Relaxed structures: Cs3H2F

Films of Cs3H2F with (100) faces were cut to different thicknesses. Each has the bulk's composition, and bare surfaces. Indices refer to the conventional cell of the ordered crystal (I4/mmm). On the cubic axes of the simpler crystal in which H and F aren't told apart, (100) is of the type {110}. The in-plane lattice was held at the bulk's, and all atoms relaxed.

Cs3H2F (I4/mmm), relaxed in LDA (SIESTA):
{"group": "I4/mmm", "cell": {"a": 4.218, "c": 17.922}, "sites": [["Cs", "2a", 0, 0, 0], ["Cs", "4e", 0, 0, 0.3379], ["F", "2b", 0, 0, 0.5], ["H", "4e", 0, 0, 0.1666]]}

The (100) surface of Cs3H2F (I4/mmm), 4.3 Å film, relaxed in HSE06 (VASP):
12
Lattice="4.4254 0 0 0 18.7687 0 0 0 15.1626" pbc="T T F"
Cs 2.213 9.384 6.272
Cs 2.213 2.966 6.667
H 2.213 6.223 6.674
H 2.213 12.546 6.674
Cs 2.213 15.803 6.667
F 2.213 0 7.2
F 0 9.384 7.962
H 0 3.162 8.489
Cs 0 6.419 8.495
Cs 0 12.35 8.495
H 0 15.607 8.489
Cs 0 0 8.891

The (100) surface of Cs3H2F (I4/mmm), 4.3 Å film, relaxed in PBEsol (Quantum ESPRESSO):
12
Lattice="4.3227 0 0 0 18.3364 0 0 0 15.1626" pbc="T T F"
Cs 2.161 9.168 6.253
Cs 2.161 2.892 6.669
H 2.161 6.074 6.687
H 2.161 12.263 6.687
Cs 2.161 15.444 6.669
F 2.161 0 7.234
F 0 9.168 7.928
H 0 3.094 8.475
Cs 0 6.276 8.494
Cs 0 12.06 8.494
H 0 15.242 8.475
Cs 0 0 8.91

The (100) surface of Cs3H2F (I4/mmm), 4.3 Å film, relaxed in r2SCAN (VASP):
12
Lattice="4.3967 0 0 0 18.6642 0 0 0 15.1626" pbc="T T F"
Cs 2.198 9.332 6.243
H 2.198 6.178 6.637
H 2.198 12.487 6.637
Cs 2.198 2.935 6.651
Cs 2.198 15.729 6.651
F 2.198 0 7.193
F 0 9.332 7.969
H 0 3.154 8.525
Cs 0 6.397 8.511
Cs 0 12.268 8.511
H 0 15.51 8.525
Cs 0 0 8.919

The (100) surface of Cs3H2F (I4/mmm), 4.3 Å film, relaxed in LDA (SIESTA):
12
Lattice="4.2184 0 0 0 17.9222 0 0 0 15.1626" pbc="T T F"
Cs 2.109 8.961 6.221
Cs 2.109 2.792 6.682
H 2.109 5.935 6.675
H 2.109 11.987 6.675
Cs 2.109 15.13 6.682
F 2.109 0 7.289
F 0 8.961 7.874
H 0 3.026 8.487
Cs 0 6.169 8.48
Cs 0 11.753 8.48
H 0 14.896 8.487
Cs 0 0 8.942

The (100) surface of Cs3H2F (I4/mmm), 6.5 Å film, relaxed in HSE06 (VASP):
18
Lattice="4.4254 0 0 0 18.7687 0 0 0 17.3251" pbc="T T F"
Cs 2.213 2.944 6.495
H 2.213 6.194 6.53
H 2.213 12.575 6.53
Cs 2.213 15.825 6.495
Cs 2.213 9.384 6.601
F 2.213 0 6.702
Cs 0 0 8.663
H 0 3.067 8.663
Cs 0 6.24 8.663
F 0 9.384 8.663
Cs 0 12.529 8.663
H 0 15.702 8.663
F 2.213 0 10.623
Cs 2.213 9.384 10.724
Cs 2.213 2.944 10.83
H 2.213 6.194 10.795
H 2.213 12.575 10.795
Cs 2.213 15.825 10.83

The (100) surface of Cs3H2F (I4/mmm), 6.5 Å film, relaxed in PBEsol (Quantum ESPRESSO):
18
Lattice="4.3227 0 0 0 18.3364 0 0 0 17.3251" pbc="T T F"
Cs 2.161 2.877 6.542
Cs 2.161 15.459 6.542
H 2.161 6.049 6.568
Cs 2.161 9.168 6.643
H 2.161 12.288 6.568
F 2.161 0 6.743
Cs 0 0 8.663
H 0 3.006 8.663
Cs 0 6.105 8.663
F 0 9.168 8.663
Cs 0 12.231 8.663
H 0 15.33 8.663
F 2.161 0 10.582
Cs 2.161 9.168 10.682
Cs 2.161 2.877 10.783
H 2.161 6.049 10.757
H 2.161 12.288 10.757
Cs 2.161 15.459 10.783

The (100) surface of Cs3H2F (I4/mmm), 6.5 Å film, relaxed in r2SCAN (VASP):
18
Lattice="4.3967 0 0 0 18.6642 0 0 0 17.3251" pbc="T T F"
Cs 2.198 2.925 6.492
H 2.198 6.158 6.51
H 2.198 12.506 6.51
Cs 2.198 15.739 6.492
Cs 2.198 9.332 6.611
F 2.198 0 6.706
Cs 0 0 8.663
H 0 3.068 8.663
Cs 0 6.228 8.663
F 0 9.332 8.663
Cs 0 12.436 8.663
H 0 15.596 8.663
F 2.198 0 10.619
Cs 2.198 9.332 10.714
Cs 2.198 2.925 10.833
H 2.198 6.158 10.815
H 2.198 12.506 10.815
Cs 2.198 15.739 10.833

The (100) surface of Cs3H2F (I4/mmm), 6.5 Å film, relaxed in LDA (SIESTA):
18
Lattice="4.2184 0 0 0 17.9222 0 0 0 17.3251" pbc="T T F"
Cs 2.109 2.795 6.58
H 2.109 5.905 6.567
H 2.109 12.017 6.567
Cs 2.109 15.127 6.58
Cs 2.109 8.961 6.701
F 2.109 0 6.81
Cs 0 0 8.663
H 0 2.951 8.663
Cs 0 5.991 8.663
F 0 8.961 8.663
Cs 0 11.931 8.663
H 0 14.971 8.663
F 2.109 0 10.516
Cs 2.109 8.961 10.624
Cs 2.109 2.795 10.745
Cs 2.109 15.127 10.745
H 2.109 5.905 10.758
H 2.109 12.017 10.758

The (100) surface of Cs3H2F (I4/mmm), 8.7 Å film, relaxed in HSE06 (VASP):
24
Lattice="4.4254 0 0 0 18.7687 0 0 0 19.4877" pbc="T T F"
Cs 2.213 9.384 6.41
Cs 2.213 2.915 6.493
H 2.213 6.186 6.54
H 2.213 12.583 6.54
Cs 2.213 15.854 6.493
F 2.213 0 6.971
F 0 9.384 8.269
H 0 3.091 8.473
Cs 0 6.279 8.525
Cs 0 12.49 8.525
H 0 15.678 8.473
Cs 0 0 8.828
Cs 2.213 9.384 10.66
Cs 2.213 3.105 10.963
H 2.213 6.294 11.015
H 2.213 12.475 11.015
Cs 2.213 15.663 10.963
F 2.213 0 11.219
F 0 9.384 12.516
H 0 3.199 12.947
H 0 15.57 12.947
Cs 0 6.469 12.995
Cs 0 12.299 12.995
Cs 0 0 13.078

The (100) surface of Cs3H2F (I4/mmm), 8.7 Å film, relaxed in PBEsol (Quantum ESPRESSO):
24
Lattice="4.3227 0 0 0 18.3364 0 0 0 19.4877" pbc="T T F"
Cs 2.161 2.85 6.548
Cs 2.161 9.168 6.47
Cs 2.161 15.486 6.548
H 2.161 6.038 6.625
H 2.161 12.298 6.625
F 2.161 0 7.049
F 0 9.168 8.3
H 0 3.025 8.494
H 0 15.311 8.494
Cs 0 6.139 8.591
Cs 0 12.197 8.591
Cs 0 0 8.875
Cs 2.161 9.168 10.613
Cs 2.161 3.029 10.897
Cs 2.161 15.307 10.897
H 2.161 6.143 10.994
H 2.161 12.193 10.994
F 2.161 0 11.188
F 0 9.168 12.439
H 0 3.13 12.862
Cs 0 6.318 12.939
Cs 0 12.019 12.939
H 0 15.206 12.862
Cs 0 0 13.017

The (100) surface of Cs3H2F (I4/mmm), 8.7 Å film, relaxed in r2SCAN (VASP):
24
Lattice="4.3967 0 0 0 18.6642 0 0 0 19.4877" pbc="T T F"
Cs 2.198 9.332 6.417
Cs 2.198 2.89 6.481
H 2.198 6.149 6.528
H 2.198 12.515 6.528
Cs 2.198 15.774 6.481
F 2.198 0 6.999
F 0 9.332 8.3
H 0 3.085 8.485
H 0 15.579 8.485
Cs 0 6.26 8.563
Cs 0 12.404 8.563
Cs 0 0 8.876
Cs 2.198 9.332 10.612
Cs 2.198 3.072 10.924
Cs 2.198 15.592 10.924
H 2.198 6.247 11.003
H 2.198 12.417 11.003
F 2.198 0 11.187
F 0 9.332 12.489
H 0 3.183 12.96
Cs 0 6.442 13.007
Cs 0 12.222 13.007
H 0 15.481 12.96
Cs 0 0 13.071

The (100) surface of Cs3H2F (I4/mmm), 8.7 Å film, relaxed in LDA (SIESTA):
24
Lattice="4.2184 0 0 0 17.9222 0 0 0 19.4877" pbc="T T F"
Cs 2.109 8.961 6.513
Cs 2.109 2.744 6.61
Cs 2.109 15.178 6.61
H 2.109 5.894 6.659
H 2.109 12.028 6.659
F 2.109 0 7.197
F 0 8.961 8.318
H 0 2.956 8.519
H 0 14.967 8.519
Cs 0 6.012 8.627
Cs 0 11.91 8.627
Cs 0 0 8.988
Cs 2.109 8.961 10.499
Cs 2.109 2.949 10.861
Cs 2.109 14.973 10.861
H 2.109 6.006 10.969
H 2.109 11.917 10.969
F 2.109 0 11.169
F 0 8.961 12.29
H 0 3.067 12.828
H 0 14.856 12.828
Cs 0 6.217 12.878
Cs 0 11.705 12.878
Cs 0 0 12.975

The (100) surface of Cs3H2F (I4/mmm), 10.8 Å film, relaxed in HSE06 (VASP):
30
Lattice="4.4254 0 0 0 18.7687 0 0 0 21.6502" pbc="T T F"
Cs 2.213 2.944 6.422
Cs 2.213 15.824 6.422
H 2.213 6.201 6.489
H 2.213 12.568 6.489
Cs 2.213 9.384 6.557
F 2.213 0 6.754
H 0 3.089 8.483
Cs 0 6.274 8.528
F 0 9.384 8.51
Cs 0 12.494 8.528
H 0 15.679 8.483
Cs 0 0 8.653
F 2.213 0 10.825
Cs 2.213 3.05 10.825
H 2.213 6.249 10.825
Cs 2.213 9.384 10.825
H 2.213 12.519 10.825
Cs 2.213 15.719 10.825
Cs 0 0 12.998
Cs 0 6.274 13.123
F 0 9.384 13.141
Cs 0 12.494 13.123
H 0 3.089 13.168
H 0 15.679 13.168
F 2.213 0 14.897
Cs 2.213 9.384 15.093
Cs 2.213 2.944 15.228
H 2.213 6.201 15.161
H 2.213 12.568 15.161
Cs 2.213 15.824 15.228

The (100) surface of Cs3H2F (I4/mmm), 10.8 Å film, relaxed in PBEsol (Quantum ESPRESSO):
30
Lattice="4.3227 0 0 0 18.3364 0 0 0 21.6502" pbc="T T F"
Cs 2.161 2.879 6.519
Cs 2.161 15.458 6.519
H 2.161 6.054 6.582
H 2.161 12.283 6.582
Cs 2.161 9.168 6.659
F 2.161 0 6.851
H 0 3.026 8.544
H 0 15.31 8.544
Cs 0 6.133 8.596
F 0 9.168 8.582
Cs 0 12.204 8.596
Cs 0 0 8.714
F 2.161 0 10.825
Cs 2.161 2.978 10.825
H 2.161 6.098 10.825
Cs 2.161 9.168 10.825
H 2.161 12.239 10.825
Cs 2.161 15.359 10.825
Cs 0 0 12.936
H 0 3.026 13.106
Cs 0 6.133 13.055
F 0 9.168 13.068
Cs 0 12.204 13.055
H 0 15.31 13.106
F 2.161 0 14.799
Cs 2.161 9.168 14.992
Cs 2.161 2.879 15.131
H 2.161 6.054 15.068
H 2.161 12.283 15.068
Cs 2.161 15.458 15.131

The (100) surface of Cs3H2F (I4/mmm), 10.8 Å film, relaxed in r2SCAN (VASP):
30
Lattice="4.3967 0 0 0 18.6642 0 0 0 21.6502" pbc="T T F"
Cs 2.198 2.922 6.425
Cs 2.198 15.742 6.425
H 2.198 6.164 6.474
H 2.198 12.5 6.474
Cs 2.198 9.332 6.592
F 2.198 0 6.78
H 0 3.086 8.501
Cs 0 6.255 8.549
Cs 0 12.409 8.549
H 0 15.578 8.501
F 0 9.332 8.56
Cs 0 0 8.687
F 2.198 0 10.825
Cs 2.198 3.025 10.825
H 2.198 6.205 10.825
Cs 2.198 9.332 10.825
H 2.198 12.459 10.825
Cs 2.198 15.639 10.825
Cs 0 0 12.963
H 0 3.086 13.149
Cs 0 6.255 13.102
F 0 9.332 13.091
Cs 0 12.409 13.102
H 0 15.578 13.149
F 2.198 0 14.871
Cs 2.198 9.332 15.058
Cs 2.198 2.922 15.225
H 2.198 6.164 15.177
H 2.198 12.5 15.177
Cs 2.198 15.742 15.225

The (100) surface of Cs3H2F (I4/mmm), 10.8 Å film, relaxed in LDA (SIESTA):
30
Lattice="4.2184 0 0 0 17.9222 0 0 0 21.6502" pbc="T T F"
Cs 2.109 2.79 6.596
H 2.109 5.912 6.626
H 2.109 12.01 6.626
Cs 2.109 15.132 6.596
Cs 2.109 8.961 6.786
F 2.109 0 6.984
H 0 2.965 8.586
Cs 0 6.009 8.644
Cs 0 11.913 8.644
H 0 14.958 8.586
F 0 8.961 8.674
Cs 0 0 8.792
F 2.109 0 10.825
Cs 2.109 2.899 10.825
H 2.109 5.946 10.825
Cs 2.109 8.961 10.825
H 2.109 11.977 10.825
Cs 2.109 15.024 10.825
Cs 0 0 12.858
Cs 0 6.009 13.007
F 0 8.961 12.977
Cs 0 11.913 13.007
H 0 2.965 13.064
H 0 14.958 13.064
F 2.109 0 14.666
Cs 2.109 8.961 14.865
H 2.109 5.912 15.024
H 2.109 12.01 15.024
Cs 2.109 2.79 15.054
Cs 2.109 15.132 15.054
